Relaxed structures from a DFT study of Y on Si's site in HfSiO4 (I41/amd)

They can include metastable forms and reference structures, such as a clean host or a free molecule. Learned potentials proposed many of the starting structures, and made any amorphous part.

A periodic cell (Hf16O64Si15Y, charge -1), relaxed in r2SCAN:
96
Lattice="6.5812 -6.5812 5.9708 6.5812 6.5812 5.9708 -6.5812 -6.5812 5.9708" pbc="T T T"
O -1.224 -1.635 2.649
O 1.205 -1.51 2.651
Si -0.015 -1.623 3.725
Hf 3.472 1.647 3.711
O 3.255 -2.844 4.13
O 3.367 -0.426 4.12
O 0.02 -2.864 4.777
O -0.035 -0.444 4.848
Hf 0.021 -4.938 5.21
Si 3.287 -1.623 5.205
O -4.536 -4.944 5.643
O 2.074 -4.939 5.647
O 4.46 -4.925 5.568
O 4.401 1.648 5.624
O -2.067 -4.938 5.654
O 2.074 -1.596 6.281
O 4.494 -1.62 6.28
O 1.809 1.647 6.306
Hf 6.556 -1.656 6.622
Hf 6.553 4.935 6.614
Si -3.3 -4.937 6.684
Si 3.314 -4.937 6.714
Hf -0.008 -1.649 6.69
O 6.435 -6.282 6.805
O 6.479 -3.604 6.822
Si 3.281 1.645 6.827
O 0.045 -6.147 7.093
O 0.045 -3.729 7.092
O 6.553 0.434 7.133
O 6.559 2.852 7.135
O 3.349 -6.162 7.772
O -3.397 -6.131 7.789
O -3.389 -3.74 7.787
O 3.343 -3.715 7.777
O 3.457 0.415 7.878
O 3.455 2.872 7.883
Hf -3.302 -8.234 8.203
Hf 3.307 -8.224 8.203
Y 7.054 -4.965 8.218
Si 0.12 -4.938 8.177
Hf 3.308 -1.652 8.202
Si 6.563 1.642 8.215
O 1.222 -8.167 8.565
O -1.235 -8.112 8.573
O -1.233 -1.767 8.571
O 7.791 -1.761 8.625
O 1.224 -1.714 8.561
O 5.36 -1.667 8.618
O -1.099 -4.939 9.251
O 1.309 -4.939 9.264
O 5.386 1.645 9.335
O 7.794 1.64 9.283
O 5.399 -4.937 9.479
Si -0.004 -8.167 9.627
Si -0.001 -1.712 9.622
Hf 3.416 -4.937 9.729
Si 6.568 -1.671 9.696
Hf 3.299 1.643 9.711
Hf 9.858 1.646 9.715
O 8.138 -4.938 9.954
O 3.254 -9.448 10.136
O 3.295 -7.014 10.111
O 3.294 -2.861 10.114
O 9.938 -2.864 10.088
O 3.258 -0.429 10.131
O 9.848 -0.444 10.106
O -0.01 -9.417 10.613
O -0.002 -0.459 10.603
O 0 -6.978 10.743
O 0.001 -2.901 10.741
O 6.55 -2.848 10.82
O 6.592 -0.429 10.75
Hf -0.065 -11.52 11.107
Si 3.274 -8.222 11.191
Hf 0.03 -4.94 11.206
Si 3.273 -1.651 11.191
Si 9.866 -1.669 11.177
Hf 6.567 -4.935 11.333
O 2.038 -4.94 11.634
O 4.456 -4.935 11.68
O 4.485 -8.264 12.27
O 2.063 -8.187 12.268
O 2.06 -1.682 12.266
O 8.653 -1.69 12.253
O 11.073 -1.689 12.251
O 4.482 -1.609 12.273
Si 3.238 -4.936 12.722
Hf 6.572 -1.644 12.661
O 6.399 -6.206 13.178
O 6.397 -3.668 13.178
O 3.244 -6.158 13.791
O 3.238 -3.714 13.79
Hf 3.28 -8.218 14.173
Si 6.56 -4.937 14.177
O 7.809 -4.936 15.212
O 5.333 -4.936 15.256

A periodic cell (Hf16O64Si15Y, charge +1), relaxed in r2SCAN:
96
Lattice="6.5812 -6.5812 5.9708 6.5812 6.5812 5.9708 -6.5812 -6.5812 5.9708" pbc="T T T"
O -1.239 -1.662 2.639
O 1.194 -1.439 2.661
Hf 3.669 1.668 3.625
Si -0.037 -1.614 3.723
O 3.249 -2.811 4.115
O 3.37 -0.37 4.127
O 0.006 -2.849 4.776
O -0.047 -0.406 4.828
Hf 0.013 -4.935 5.185
Si 3.29 -1.6 5.2
O -4.519 -4.956 5.621
O 2.075 -4.932 5.645
O 4.466 -4.898 5.588
O 4.463 1.676 5.587
O -2.057 -4.935 5.658
O 1.901 1.329 5.84
O 2.069 -1.607 6.27
O 4.495 -1.628 6.282
Hf 6.544 4.938 6.62
Si -3.298 -4.928 6.663
Si 3.313 -4.933 6.715
Hf 0 -1.657 6.69
Hf 6.561 -1.698 6.657
Si 3.347 1.632 6.74
O 6.456 -6.25 6.882
O 6.606 -3.674 6.946
O 0.078 -6.149 7.079
O 0.076 -3.724 7.078
O 6.558 0.425 7.126
O 6.572 2.855 7.129
O 3.346 -6.16 7.774
O -3.438 -6.095 7.818
O -3.406 -3.756 7.81
O 3.342 -3.723 7.793
O 3.301 0.42 7.784
O 3.255 2.863 7.755
Si 0.203 -4.936 8.137
Hf -3.309 -8.24 8.201
Hf 3.29 -8.211 8.184
Hf 3.298 -1.674 8.191
Si 6.545 1.638 8.205
Y 7.202 -5.074 8.339
O 1.211 -8.187 8.574
O -1.235 -8.147 8.577
O -1.228 -1.74 8.562
O 1.219 -1.697 8.569
O 5.354 -1.658 8.604
O 7.797 -1.77 8.657
O -1.023 -4.942 9.214
O 1.349 -4.94 9.256
O 7.76 1.644 9.294
O 5.323 1.653 9.277
O 5.441 -4.934 9.504
Si -0.009 -8.186 9.65
Si -0.007 -1.696 9.635
Hf 3.403 -4.936 9.7
Si 6.549 -1.672 9.7
Hf 3.254 1.641 9.689
Hf 9.834 1.659 9.741
O 3.257 -9.452 10.1
O 3.302 -7.009 10.109
O 3.3 -2.866 10.121
O 9.989 -2.873 10.078
O 3.271 -0.427 10.1
O 9.858 -0.438 10.102
O 8.277 -4.812 10.397
O -0.024 -0.456 10.648
O -0.025 -9.42 10.679
O -0.004 -6.979 10.743
O -0.003 -2.903 10.735
O 6.5 -2.855 10.829
O 6.563 -0.428 10.75
Hf -0.067 -11.514 11.178
Si 3.274 -8.231 11.178
Hf 0.07 -4.948 11.213
Si 9.875 -1.665 11.165
Si 3.273 -1.639 11.184
Hf 6.319 -4.928 11.38
O 2.023 -4.939 11.625
O 4.376 -4.925 11.713
O 8.641 -1.693 12.221
O 4.486 -8.261 12.264
O 2.068 -8.201 12.268
O 2.059 -1.656 12.265
O 11.066 -1.682 12.257
O 4.474 -1.599 12.285
Hf 6.575 -1.628 12.661
Si 3.158 -4.929 12.759
O 6.443 -6.175 13.174
O 6.515 -3.713 13.154
O 3.207 -6.149 13.808
O 3.191 -3.701 13.802
Hf 3.277 -8.193 14.171
Si 6.528 -4.94 14.228
O 7.783 -4.946 15.239
O 5.3 -4.91 15.268

A periodic cell (Hf16O64Si15Y, charge +3), relaxed in r2SCAN:
96
Lattice="6.5812 -6.5812 5.9708 6.5812 6.5812 5.9708 -6.5812 -6.5812 5.9708" pbc="T T T"
O -1.194 -1.561 2.589
O 1.202 -1.598 2.621
O 1.407 1.294 3.589
Si -0.01 -1.619 3.72
Hf 3.429 1.496 3.89
O 3.275 -2.94 4.141
O 3.352 -0.528 4.158
O -0.025 -2.874 4.757
O -0.077 -0.46 4.85
Hf 0.003 -4.919 5.226
Si 3.252 -1.732 5.224
O 4.435 -5.131 5.519
O -2.195 -4.957 5.576
O 2.033 -4.961 5.622
O 4.609 1.598 5.686
O 2.172 1.635 5.757
O -4.816 -4.973 6.116
O 2.039 -1.693 6.302
O 4.464 -1.638 6.3
Hf 6.462 -1.441 6.626
Si 3.27 -4.99 6.674
Hf -0.015 -1.643 6.711
Hf 6.588 4.792 6.733
Si -3.284 -5.046 6.751
Si 3.401 1.626 6.773
O 5.954 -3.822 6.896
O -0.027 -6.146 7.123
O -0.047 -3.714 7.106
O 6.64 0.476 7.093
O 6.612 2.85 7.121
O 3.291 -3.752 7.739
O -3.145 -6.23 7.826
O 3.257 -6.175 7.796
O -3.27 -3.78 7.83
O 3.361 0.407 7.836
O 3.416 2.854 7.824
O 5.776 -5.159 7.862
Hf -3.27 -8.284 8.203
Hf 3.28 -8.233 8.208
Si -0.003 -4.923 8.187
Y 7.7 -3.877 8.159
Hf 3.25 -1.682 8.208
Si 6.621 1.649 8.214
O -1.203 -8.26 8.596
O 1.222 -8.224 8.618
O 7.75 -1.658 8.558
O 5.35 -1.573 8.586
O -1.195 -1.581 8.671
O 1.211 -1.598 8.652
O 5.368 -4.885 9.14
O -1.167 -4.911 9.311
O 1.224 -4.91 9.257
O 5.405 1.617 9.277
O 7.822 1.623 9.276
Hf 3.367 1.625 9.634
Si 0 -8.209 9.675
Hf 3.234 -4.96 9.663
Si 6.533 -1.6 9.694
Hf 9.857 1.6 9.65
Si 0.024 -1.583 9.755
O 3.262 -9.492 10.126
O 3.262 -7.046 10.133
O 3.289 -2.865 10.069
O 9.826 -2.915 10.092
O 9.819 -0.485 10.063
O 3.236 -0.412 10.155
O 6.657 -2.952 10.581
O -0.009 -6.973 10.743
O -0.026 -9.398 10.796
O 0.024 -2.84 10.789
O 6.576 -0.44 10.798
O 0.011 -0.402 10.92
Hf -0.117 -11.461 11.022
Hf 0.074 -4.897 11.144
Si 3.25 -8.278 11.205
Hf 6.732 -5.003 11.205
Si 3.289 -1.67 11.185
Si 9.854 -1.692 11.175
O 4.575 -4.945 11.491
O 2.122 -4.932 11.573
O 4.536 -1.708 12.227
O 11.095 -1.667 12.238
O 2.015 -8.347 12.293
O 4.473 -8.265 12.297
O 2.082 -1.674 12.287
O 8.655 -1.676 12.274
Si 3.383 -4.94 12.613
Hf 6.587 -1.641 12.697
O 6.652 -6.155 13.102
O 6.656 -3.712 13.054
O 3.334 -6.166 13.7
O 3.343 -3.751 13.722
Si 6.651 -4.914 14.139
Hf 3.393 -8.166 14.177
O 5.394 -4.925 15.185
O 7.828 -4.903 15.291

A periodic cell (Hf16O64Si15Y, atomic moments summing to 0.9 μB), relaxed in r2SCAN:
96
Lattice="6.5812 -6.5812 5.9708 6.5812 6.5812 5.9708 -6.5812 -6.5812 5.9708" pbc="T T T"
O -1.236 -1.656 2.647
O 1.19 -1.462 2.647
Si -0.028 -1.619 3.724
Hf 3.548 1.662 3.698
O 3.243 -2.824 4.121
O 3.357 -0.394 4.136
O 0.017 -2.858 4.776
O -0.038 -0.429 4.839
Hf 0.015 -4.937 5.202
Si 3.287 -1.613 5.207
O 2.069 -4.935 5.649
O 4.454 -4.902 5.569
O 4.463 1.656 5.617
O -4.539 -4.954 5.651
O -2.068 -4.941 5.654
O 1.898 1.544 6.07
O 2.073 -1.602 6.283
O 4.496 -1.63 6.282
Hf 6.559 -1.685 6.645
Hf 6.542 4.923 6.612
Si -3.298 -4.93 6.683
Si 3.31 -4.935 6.714
Hf -0.002 -1.654 6.688
O 6.384 -6.28 6.817
Si 3.348 1.634 6.794
O 6.529 -3.651 6.888
O 0.053 -6.147 7.089
O 0.053 -3.726 7.088
O 6.566 0.423 7.132
O 6.571 2.848 7.132
O 3.347 -6.161 7.773
O -3.429 -6.11 7.812
O -3.378 -3.741 7.8
O 3.345 -3.722 7.788
O 3.402 0.416 7.848
O 3.365 2.863 7.838
Hf -3.309 -8.233 8.205
Hf 3.295 -8.217 8.198
Y 7.128 -5.062 8.24
Si 0.145 -4.936 8.164
Hf 3.305 -1.667 8.201
Si 6.558 1.635 8.211
O 1.214 -8.175 8.574
O -1.238 -8.135 8.58
O 7.795 -1.764 8.643
O -1.227 -1.743 8.563
O 1.225 -1.713 8.565
O 5.359 -1.66 8.612
O -1.081 -4.942 9.232
O 1.32 -4.941 9.263
O 5.359 1.649 9.309
O 7.778 1.641 9.291
O 5.425 -4.943 9.482
Si -0.008 -8.179 9.642
Si -0.001 -1.706 9.626
Hf 3.415 -4.937 9.714
Si 6.559 -1.67 9.7
Hf 3.279 1.641 9.71
Hf 9.839 1.653 9.726
O 8.153 -4.835 10.049
O 3.253 -9.451 10.126
O 3.297 -7.012 10.111
O 3.3 -2.864 10.12
O 9.97 -2.867 10.095
O 3.261 -0.429 10.121
O 9.849 -0.439 10.108
O -0.018 -9.423 10.647
O -0.005 -0.457 10.616
O -0.002 -6.984 10.748
O -0.003 -2.904 10.737
O 6.51 -2.84 10.834
O 6.58 -0.424 10.75
Hf -0.076 -11.519 11.132
Si 3.274 -8.225 11.188
Hf 0.061 -4.95 11.203
Si 9.867 -1.664 11.176
Si 3.271 -1.646 11.191
Hf 6.459 -4.924 11.33
O 2.044 -4.94 11.626
O 4.436 -4.927 11.695
O 8.643 -1.69 12.243
O 4.488 -8.255 12.267
O 2.065 -8.197 12.272
O 2.055 -1.669 12.267
O 11.064 -1.694 12.26
O 4.473 -1.6 12.286
Si 3.214 -4.932 12.736
Hf 6.57 -1.632 12.663
O 6.456 -6.18 13.163
O 6.479 -3.693 13.162
O 3.233 -6.152 13.797
O 3.218 -3.706 13.794
Hf 3.279 -8.209 14.175
Si 6.542 -4.937 14.203
O 7.799 -4.941 15.221
O 5.313 -4.924 15.254

A periodic cell (Hf16O64Si15Y, charge +2, atomic moments summing to 0.9 μB), relaxed in r2SCAN:
96
Lattice="6.5812 -6.5812 5.9708 6.5812 6.5812 5.9708 -6.5812 -6.5812 5.9708" pbc="T T T"
O -1.21 -1.662 2.629
O 1.191 -1.587 2.632
Si -0.012 -1.65 3.739
O 1.418 1.253 3.662
Hf 3.411 1.527 3.9
O 3.268 -2.919 4.132
O 3.351 -0.515 4.145
O 0 -2.899 4.776
O -0.09 -0.494 4.878
Hf 0.008 -4.931 5.223
Si 3.235 -1.71 5.217
O 4.452 -5.074 5.552
O -2.19 -4.931 5.595
O 2.044 -4.938 5.635
O 4.604 1.611 5.694
O 2.172 1.659 5.799
O -4.798 -4.984 6.079
O 2.029 -1.69 6.308
O 4.435 -1.583 6.285
Hf 6.467 -1.543 6.529
Si 3.284 -4.969 6.689
O 6.148 -3.56 6.749
Hf -0.021 -1.643 6.746
Hf 6.576 4.814 6.743
Si -3.302 -5.019 6.755
Si 3.408 1.638 6.795
O -0.032 -6.126 7.098
O -0.037 -3.702 7.118
O 6.634 0.446 7.091
O 6.621 2.845 7.131
O -3.167 -6.211 7.825
O 3.236 -6.168 7.79
O -3.357 -3.772 7.847
O 3.335 -3.747 7.769
O 3.425 2.862 7.845
O 3.363 0.419 7.853
O 5.878 -5.706 8.009
Hf -3.28 -8.261 8.19
Hf 3.286 -8.226 8.194
Si -0.002 -4.917 8.186
Y 7.539 -3.99 8.182
Hf 3.265 -1.665 8.213
Si 6.62 1.615 8.206
O -1.211 -8.181 8.53
O 1.228 -8.115 8.534
O 7.76 -1.733 8.561
O 5.329 -1.571 8.588
O -1.207 -1.573 8.679
O 1.206 -1.582 8.671
O 5.411 -5.178 9.161
O -1.171 -4.9 9.304
O 1.227 -4.912 9.257
O 5.407 1.61 9.286
O 7.824 1.61 9.277
Si 0.008 -8.118 9.581
Hf 3.242 -4.963 9.663
Si 6.529 -1.628 9.663
Hf 3.349 1.629 9.661
Hf 9.871 1.608 9.662
Si 0.009 -1.544 9.776
O 3.242 -9.481 10.124
O 3.284 -7.043 10.117
O 3.282 -2.87 10.075
O 9.87 -2.906 10.109
O 9.823 -0.471 10.071
O 3.235 -0.411 10.157
O 6.605 -3.001 10.538
O 0.034 -9.348 10.592
O -0.02 -6.937 10.699
O 0.014 -2.82 10.802
O 6.594 -0.469 10.778
O -0.01 -0.373 10.945
Hf -0.108 -11.339 11.088
Si 3.262 -8.266 11.2
Hf 6.739 -5.029 11.235
Hf 0.069 -4.892 11.165
Si 3.277 -1.668 11.182
Si 9.867 -1.68 11.175
O 4.568 -4.944 11.5
O 2.122 -4.935 11.572
O 4.528 -1.704 12.213
O 8.651 -1.693 12.244
O 2.035 -8.283 12.268
O 4.476 -8.282 12.302
O 2.075 -1.674 12.291
O 11.089 -1.647 12.262
Si 3.376 -4.939 12.622
Hf 6.585 -1.632 12.652
O 6.638 -6.142 13.121
O 6.647 -3.696 13.069
O 3.339 -6.162 13.709
O 3.333 -3.743 13.724
Hf 3.351 -8.187 14.179
Si 6.644 -4.896 14.165
O 5.387 -4.898 15.203
O 7.837 -4.898 15.288

A periodic cell (Hf16O64Si15Y, charge +2, atomic moments summing to 0.8 μB), relaxed in r2SCAN:
96
Lattice="6.5812 -6.5812 5.9708 6.5812 6.5812 5.9708 -6.5812 -6.5812 5.9708" pbc="T T T"
O -1.236 -1.682 2.626
O 1.183 -1.358 2.648
Hf 3.699 1.695 3.624
Si -0.044 -1.615 3.716
O 3.244 -2.8 4.103
O 3.389 -0.358 4.124
O 0.023 -2.843 4.769
O -0.047 -0.38 4.79
Hf 0.015 -4.939 5.188
Si 3.302 -1.591 5.193
O -2.08 -4.934 5.641
O 2.084 -4.93 5.632
O 4.486 -4.856 5.59
O 4.486 1.686 5.586
O -4.58 -4.915 5.686
O 1.916 1.357 5.824
O 2.082 -1.592 6.263
O 4.515 -1.64 6.277
Hf 6.533 4.91 6.593
Si -3.302 -4.907 6.669
Si 3.317 -4.926 6.707
Hf 0.006 -1.657 6.674
Hf 6.568 -1.595 6.682
Si 3.358 1.636 6.732
O 6.377 -6.269 6.841
O 0.087 -6.153 7.077
O 0.082 -3.727 7.066
O 6.669 -3.713 7.067
O 6.565 0.443 7.121
O 6.591 2.86 7.119
O 3.356 -6.155 7.763
O -3.439 -6.087 7.818
O -3.383 -3.742 7.816
O 3.355 -3.716 7.786
O 3.323 0.424 7.779
O 3.262 2.862 7.757
Si 0.224 -4.937 8.128
Hf -3.284 -8.235 8.198
Hf 3.289 -8.207 8.179
Hf 3.298 -1.668 8.188
Si 6.554 1.657 8.206
Y 7.284 -5.387 8.384
O -1.217 -1.749 8.542
O -1.221 -8.182 8.604
O 1.217 -8.209 8.595
O 1.229 -1.708 8.552
O 5.377 -1.66 8.584
O 7.807 -1.721 8.644
O -0.996 -4.952 9.208
O 1.373 -4.936 9.249
O 5.331 1.665 9.272
O 7.767 1.651 9.29
O 5.503 -4.911 9.43
Si 0.002 -1.713 9.611
Si 0.006 -8.225 9.681
Hf 3.422 -4.929 9.675
Si 6.565 -1.671 9.699
Hf 3.268 1.651 9.679
Hf 9.834 1.669 9.73
O 3.256 -9.453 10.099
O 3.311 -7.003 10.102
O 3.319 -2.854 10.113
O 9.993 -2.859 10.075
O 3.266 -0.412 10.104
O 9.872 -0.422 10.098
O 8.307 -4.822 10.402
O -0.019 -0.469 10.617
O 0.003 -2.908 10.723
O 6.562 -0.423 10.746
O -0.004 -9.442 10.755
O 0.008 -6.996 10.762
O 6.51 -2.847 10.83
Hf -0.079 -11.581 11.136
Si 3.277 -8.228 11.171
Hf 0.091 -4.944 11.191
Si 9.871 -1.652 11.161
Si 3.278 -1.631 11.185
Hf 6.342 -4.901 11.362
O 2.041 -4.936 11.608
O 4.396 -4.914 11.677
O 8.641 -1.683 12.222
O 11.065 -1.688 12.249
O 4.49 -8.252 12.254
O 2.063 -8.216 12.266
O 2.057 -1.647 12.261
O 4.478 -1.592 12.293
Si 3.184 -4.922 12.737
Hf 6.58 -1.626 12.669
O 6.455 -6.176 13.153
O 6.526 -3.713 13.151
O 3.225 -6.14 13.79
O 3.206 -3.697 13.79
Hf 3.29 -8.186 14.168
Si 6.542 -4.949 14.211
O 7.786 -4.961 15.243
O 5.315 -4.92 15.26

A periodic cell (Hf16O64Si15Y, atomic moments summing to 0.9 μB), relaxed in r2SCAN:
96
Lattice="6.5812 -6.5812 5.9708 6.5812 6.5812 5.9708 -6.5812 -6.5812 5.9708" pbc="T T T"
O -1.227 -1.683 2.646
O 1.187 -1.422 2.615
Si -0.014 -1.63 3.712
Hf 3.56 1.669 3.713
O 3.246 -2.818 4.1
O 3.357 -0.388 4.139
O 0.051 -2.865 4.763
O 0.003 -0.426 4.811
Hf 0.032 -4.948 5.193
Si 3.307 -1.619 5.2
O -2.052 -4.959 5.642
O 2.084 -4.945 5.642
O 4.466 -4.862 5.553
O 4.506 1.655 5.62
O -4.52 -4.989 5.652
O 1.956 1.517 5.987
O 4.523 -1.656 6.269
O 2.099 -1.619 6.279
Hf 6.552 4.885 6.583
Si -3.275 -4.93 6.682
Si 3.328 -4.94 6.703
Hf 0.025 -1.66 6.676
Hf 6.589 -1.733 6.658
O 6.285 -6.322 6.768
Si 3.365 1.624 6.778
O 6.622 -3.705 6.917
O 0.065 -6.156 7.082
O 0.062 -3.735 7.079
O 6.593 0.399 7.124
O 6.6 2.83 7.124
O 3.369 -6.175 7.753
O -3.431 -6.106 7.818
O -3.306 -3.734 7.785
O 3.359 -3.737 7.788
O 3.41 0.403 7.831
O 3.359 2.848 7.829
Hf -3.291 -8.233 8.195
Hf 3.306 -8.231 8.19
Y 7.136 -5.233 8.226
Si 0.153 -4.945 8.157
Hf 3.329 -1.682 8.191
Si 6.581 1.611 8.2
O -1.198 -1.736 8.548
O 1.252 -1.739 8.549
O -1.225 -8.151 8.582
O 1.226 -8.197 8.571
O 5.387 -1.686 8.597
O 7.826 -1.748 8.648
O -1.073 -4.961 9.225
O 1.331 -4.957 9.255
O 5.376 1.639 9.293
O 7.797 1.63 9.284
O 5.443 -4.959 9.473
Si 0.007 -8.199 9.643
Si 0.028 -1.72 9.61
Hf 3.437 -4.948 9.704
Si 6.582 -1.679 9.694
Hf 3.297 1.627 9.703
Hf 9.857 1.651 9.716
O 8.146 -4.74 9.982
O 3.269 -9.466 10.124
O 3.311 -7.024 10.097
O 3.324 -2.876 10.119
O 9.997 -2.863 10.086
O 3.289 -0.445 10.104
O 9.886 -0.436 10.11
O 0.048 -0.471 10.597
O -0.008 -9.441 10.658
O 0.022 -7.005 10.746
O 0.012 -2.921 10.72
O 6.59 -0.43 10.741
O 6.51 -2.835 10.84
Hf -0.058 -11.529 11.125
Si 3.296 -8.234 11.179
Hf 0.086 -4.979 11.193
Si 3.29 -1.653 11.183
Si 9.883 -1.666 11.171
Hf 6.488 -4.917 11.312
O 2.071 -4.952 11.614
O 4.466 -4.934 11.692
O 4.52 -8.246 12.247
O 8.655 -1.688 12.231
O 2.093 -8.21 12.269
O 2.069 -1.67 12.255
O 11.074 -1.736 12.256
O 4.484 -1.599 12.288
Si 3.24 -4.938 12.727
Hf 6.585 -1.638 12.658
O 6.508 -6.185 13.144
O 6.521 -3.704 13.15
O 3.257 -6.155 13.792
O 3.232 -3.708 13.782
Hf 3.304 -8.216 14.167
Si 6.569 -4.948 14.192
O 5.335 -4.936 15.238
O 7.817 -4.946 15.223

A periodic cell (Hf16O64Si15Y, charge -1), relaxed in r2SCAN:
96
Lattice="6.5812 -6.5812 5.9708 6.5812 6.5812 5.9708 -6.5812 -6.5812 5.9708" pbc="T T T"
O -1.195 -1.608 2.633
O 1.243 -1.595 2.691
Si -0.002 -1.637 3.732
O 1.448 1.218 3.788
Hf 3.374 1.595 3.898
O 3.424 -0.478 4.129
O 3.308 -2.892 4.168
O -0.002 -2.888 4.782
O -0.118 -0.503 4.892
Hf 0.008 -4.94 5.22
Si 3.286 -1.656 5.219
O 4.436 -5.056 5.539
O -4.544 -4.883 5.681
O -2.084 -4.905 5.661
O 2.055 -4.946 5.66
O 4.571 1.631 5.699
O 2.122 1.761 5.87
O 2.048 -1.634 6.267
O 4.462 -1.52 6.312
Hf 6.53 -1.59 6.559
Si -3.299 -4.965 6.728
Si 3.31 -4.942 6.706
O 6.148 -3.51 6.686
Hf -0.016 -1.674 6.704
Hf 6.589 5.034 6.676
Si 3.383 1.676 6.82
O 6.598 -6.153 6.918
O 0.002 -6.148 7.099
O 0.007 -3.732 7.111
O 6.609 0.452 7.14
O 6.603 2.892 7.145
O 3.347 -3.698 7.746
O -3.28 -6.193 7.772
O 3.353 -6.136 7.804
O -3.496 -3.788 7.855
O 3.347 0.445 7.872
O 3.437 2.894 7.88
Hf -3.279 -8.236 8.206
Hf 3.329 -8.196 8.206
Si 0.047 -4.943 8.201
Y 7.07 -4.54 8.175
Hf 3.29 -1.64 8.204
Si 6.582 1.673 8.21
O -1.195 -8.176 8.544
O 1.256 -8.105 8.544
O 7.737 -1.876 8.563
O -1.24 -1.711 8.601
O 1.212 -1.686 8.583
O 5.329 -1.621 8.643
O -1.176 -4.924 9.272
O 1.266 -4.925 9.265
O 5.378 1.634 9.313
O 7.794 1.647 9.299
O 5.412 -4.891 9.468
Si 0.033 -8.15 9.599
Hf 3.432 -4.929 9.72
Si -0.004 -1.676 9.658
Si 6.558 -1.67 9.685
Hf 9.849 1.622 9.701
Hf 3.292 1.662 9.733
O 3.277 -9.428 10.12
O 3.322 -7.004 10.133
O 3.281 -2.853 10.098
O 9.897 -2.888 10.124
O 9.802 -0.476 10.071
O 3.257 -0.412 10.152
O 0.095 -9.407 10.562
O -0.003 -6.961 10.719
O -0.01 -0.431 10.666
O 6.626 -0.443 10.745
O 0.014 -2.862 10.764
O 6.634 -2.887 10.764
Hf -0.078 -11.498 11.114
Si 3.278 -8.224 11.198
Hf 0.067 -4.892 11.19
Si 3.287 -1.654 11.191
Si 9.877 -1.662 11.184
Hf 6.618 -5.003 11.258
O 2.09 -4.928 11.614
O 4.519 -4.958 11.699
O 4.526 -1.673 12.236
O 11.1 -1.632 12.245
O 4.465 -8.3 12.311
O 2.054 -8.209 12.261
O 2.087 -1.674 12.282
O 8.679 -1.658 12.269
Hf 6.604 -1.651 12.649
Si 3.278 -4.948 12.716
O 6.588 -6.179 13.136
O 6.582 -3.701 13.124
O 3.237 -6.182 13.776
O 3.269 -3.733 13.793
Hf 3.272 -8.251 14.178
Si 6.597 -4.932 14.175
O 5.346 -4.945 15.212
O 7.822 -4.935 15.236

A periodic cell (Hf16O64Si15Y, charge -1), relaxed in r2SCAN:
96
Lattice="6.5812 -6.5812 5.9708 6.5812 6.5812 5.9708 -6.5812 -6.5812 5.9708" pbc="T T T"
O -1.231 -1.6 2.624
O 1.207 -1.584 2.668
Si -0.032 -1.63 3.716
O 1.417 1.284 3.769
Hf 3.34 1.613 3.866
O 3.274 -2.878 4.148
O 3.376 -0.462 4.118
O -0.031 -2.881 4.767
O -0.12 -0.493 4.875
Hf -0.027 -4.934 5.205
Si 3.259 -1.646 5.204
O 4.41 -5.029 5.53
O -2.117 -4.905 5.645
O 2.024 -4.937 5.643
O -4.572 -4.89 5.652
O 4.532 1.644 5.678
O 2.076 1.746 5.872
O 2.028 -1.632 6.26
O 4.443 -1.526 6.29
Hf 6.516 -1.578 6.547
Si -3.337 -4.953 6.712
Si 3.276 -4.938 6.692
O 6.171 -3.499 6.656
Hf -0.042 -1.668 6.688
Hf 6.555 5.027 6.652
Si 3.347 1.676 6.804
O 6.544 -6.162 6.885
O -0.031 -6.141 7.08
O -0.025 -3.727 7.094
O 6.57 0.463 7.124
O 6.566 2.898 7.131
O 3.322 -3.698 7.738
O -3.321 -6.179 7.762
O 3.311 -6.136 7.784
O -3.501 -3.767 7.827
O 3.333 0.444 7.855
O 3.401 2.896 7.863
Hf -3.313 -8.224 8.192
Hf 3.294 -8.193 8.19
Si 0.011 -4.938 8.181
Y 6.936 -4.585 8.178
Hf 3.264 -1.638 8.188
Si 6.549 1.68 8.198
O -1.232 -8.159 8.53
O 1.22 -8.092 8.521
O 7.72 -1.838 8.556
O -1.267 -1.711 8.581
O 1.185 -1.687 8.566
O 5.308 -1.635 8.62
O 1.229 -4.921 9.247
O -1.207 -4.922 9.255
O 5.347 1.643 9.3
O 7.761 1.651 9.286
O 5.341 -4.928 9.482
Si 0.001 -8.143 9.58
Si -0.033 -1.672 9.638
Hf 3.365 -4.929 9.72
Si 6.534 -1.664 9.669
Hf 9.818 1.634 9.69
Hf 3.263 1.663 9.719
O 3.246 -9.426 10.106
O 3.275 -7.001 10.116
O 3.249 -2.851 10.086
O 9.868 -2.878 10.108
O 9.784 -0.464 10.062
O 3.235 -0.413 10.13
O 0.072 -9.408 10.525
O -0.039 -0.427 10.641
O -0.03 -6.956 10.704
O -0.019 -2.858 10.747
O 6.591 -2.887 10.742
O 6.587 -0.439 10.732
Hf -0.098 -11.492 11.086
Si 3.25 -8.22 11.182
Hf 0.022 -4.89 11.175
Si 9.846 -1.655 11.169
Si 3.255 -1.649 11.175
Hf 6.581 -4.996 11.259
O 2.051 -4.923 11.601
O 4.48 -4.945 11.7
O 2.029 -8.201 12.247
O 4.49 -1.665 12.225
O 8.642 -1.656 12.247
O 11.066 -1.633 12.233
O 4.443 -8.281 12.286
O 2.052 -1.664 12.263
Hf 6.568 -1.644 12.633
Si 3.237 -4.939 12.709
O 6.547 -6.175 13.124
O 6.547 -3.694 13.111
O 3.2 -6.172 13.767
O 3.223 -3.722 13.782
Hf 3.244 -8.243 14.161
Si 6.562 -4.926 14.16
O 5.313 -4.935 15.197
O 7.793 -4.939 15.212
